Relaxed structures: Sr2HFCl2

One point defect at a time was put into Sr2HFCl2: Cl vacancy; Sr vacancy. The perfect cell has 24 atoms. Its lattice was held, and the atoms relaxed.

A neutral Cl vacancy in Sr2HFCl2 (P-4m2), 24-atom cell, spin-polarized, relaxed in HSE06:
23
Lattice="0 8.2658 0 8.2658 0 0 -4.1329 4.1329 -6.9769" pbc="T T T"
F -2.073 10.332 -6.975
F 2.073 10.332 -6.975
Sr 0 6.199 -5.586
Sr 4.133 6.199 -5.587
Sr 0 10.332 -5.605
Sr 4.133 10.332 -5.578
Cl -2.091 4.159 -4.496
Cl 2.091 4.159 -4.496
Cl -2.091 8.239 -4.496
Cl 2.091 8.239 -4.496
Cl 0 2.066 -2.482
Cl 4.133 2.066 -2.457
Cl 0 6.199 -2.463
Sr 2.064 4.134 -1.397
Sr 6.202 4.134 -1.397
Sr 2.064 8.265 -1.397
Sr 6.202 8.265 -1.397
H 0 0.001 0
F 2.072 2.066 -0.001
F 6.194 2.066 -0.001
H 0 4.132 0
H 4.133 4.153 -0.011
H 4.133 8.245 -0.011

A neutral Cl vacancy in Sr2HFCl2 (P-4m2), 24-atom cell, spin-polarized, relaxed in PBEsol:
23
Lattice="0 8.1517 0 8.1517 0 0 -4.0759 4.0759 -6.865" pbc="T T T"
H 4.076 4.078 -6.862
H 4.076 8.15 -6.862
Sr 0 6.114 -5.486
Sr 4.076 6.114 -5.477
Sr 0 10.19 -5.503
Sr 4.076 10.19 -5.478
Cl -2.062 4.104 -4.426
Cl 2.062 4.104 -4.426
Cl -2.062 8.124 -4.426
Cl 2.062 8.124 -4.426
Cl 0 2.038 -2.443
Cl 4.076 2.038 -2.419
Cl 0 6.114 -2.423
Sr 2.033 4.074 -1.382
Sr 6.119 4.074 -1.382
Sr 2.033 8.154 -1.382
Sr 6.119 8.154 -1.382
F 2.042 2.038 0
F 6.11 2.038 0
H 4.076 4.098 -0.016
F 2.034 6.114 -0.003
F 6.118 6.114 -0.003
H 4.076 8.13 -0.016

A neutral Cl vacancy in Sr2HFCl2 (P-4m2), 24-atom cell, spin-polarized, relaxed in r2SCAN:
23
Lattice="0 8.24 0 8.24 0 0 -4.12 4.12 -6.9538" pbc="T T T"
H 4.12 4.121 -6.952
H 4.12 8.239 -6.952
F -2.067 10.3 -6.95
F 2.067 10.3 -6.95
Sr 0 6.18 -5.566
Sr 4.12 6.18 -5.563
Sr 0 10.3 -5.577
Sr 4.12 10.3 -5.555
Cl -2.081 4.145 -4.486
Cl 2.081 4.145 -4.486
Cl -2.081 8.215 -4.486
Cl 2.081 8.215 -4.486
Cl 0 2.06 -2.469
Cl 0 6.18 -2.453
Cl 4.12 2.06 -2.446
Sr 2.058 4.122 -1.395
Sr 6.182 4.122 -1.395
Sr 2.058 8.238 -1.395
Sr 6.182 8.238 -1.395
F 2.065 2.06 -0.001
F 6.175 2.06 -0.001
H 4.12 4.144 -0.015
H 4.12 8.216 -0.015

A neutral Sr vacancy in Sr2HFCl2 (P-4m2), 24-atom cell, spin-polarized, relaxed in HSE06:
23
Lattice="0 8.2658 0 8.2658 0 0 -4.1329 4.1329 -6.9769" pbc="T T T"
H 4.133 4.749 -6.47
H 4.133 7.65 -6.47
Sr 0 6.199 -5.637
Sr 0 10.332 -5.62
Sr 4.133 10.332 -5.387
Cl -2.022 4.054 -4.572
Cl 2.022 4.054 -4.572
Cl -2.022 8.345 -4.572
Cl 2.022 8.345 -4.572
Cl 4.133 2.066 -2.545
Cl 0 6.199 -2.414
Cl 4.133 6.199 -2.424
Cl 0 2.066 -2.306
Sr 2.17 4.122 -1.495
Sr 6.096 4.122 -1.495
Sr 2.17 8.276 -1.495
Sr 6.096 8.276 -1.495
F 2.263 2.066 -0.209
F 6.003 2.066 -0.209
H 4.133 4.194 -0.074
H 4.133 8.205 -0.074
F 1.873 6.199 -0.043
F 6.392 6.199 -0.043

A neutral Sr vacancy in Sr2HFCl2 (P-4m2), 24-atom cell, spin-polarized, relaxed in PBEsol:
23
Lattice="0 8.1517 0 8.1517 0 0 -4.0759 4.0759 -6.865" pbc="T T T"
H 4.076 4.545 -6.242
H 4.076 7.683 -6.242
Sr 0 6.114 -5.551
Sr 0 10.19 -5.537
Sr 4.076 10.19 -5.322
Cl -2.024 4.026 -4.529
Cl 2.024 4.026 -4.529
Cl -2.024 8.201 -4.529
Cl 2.024 8.201 -4.529
Cl 4.076 2.038 -2.497
Cl 0 2.038 -2.354
Cl 0 6.114 -2.397
Cl 4.076 6.114 -2.384
Sr 2.122 4.064 -1.471
Sr 6.029 4.064 -1.471
Sr 2.122 8.163 -1.471
Sr 6.029 8.163 -1.471
F 2.196 2.038 -0.2
F 5.956 2.038 -0.2
H 4.076 4.117 -0.069
F 1.876 6.114 -0.05
F 6.276 6.114 -0.05
H 4.076 8.11 -0.069

A neutral Sr vacancy in Sr2HFCl2 (P-4m2), 24-atom cell, spin-polarized, relaxed in r2SCAN:
23
Lattice="0 8.24 0 8.24 0 0 -4.12 4.12 -6.9538" pbc="T T T"
H 4.12 4.662 -6.425
H 4.12 7.698 -6.425
Sr 0 6.18 -5.614
Sr 0 10.3 -5.606
Sr 4.12 10.3 -5.384
Cl -2.031 4.06 -4.573
Cl 2.031 4.06 -4.573
Cl -2.031 8.3 -4.573
Cl 2.031 8.3 -4.573
Cl 4.12 2.06 -2.53
Cl 0 6.18 -2.397
Cl 4.12 6.18 -2.417
Cl 0 2.06 -2.337
Sr 2.155 4.109 -1.484
Sr 6.085 4.109 -1.484
Sr 2.155 8.251 -1.484
Sr 6.085 8.251 -1.484
F 2.237 2.06 -0.201
F 6.003 2.06 -0.201
H 4.12 4.17 -0.069
H 4.12 8.19 -0.069
F 1.891 6.18 -0.04
F 6.349 6.18 -0.04
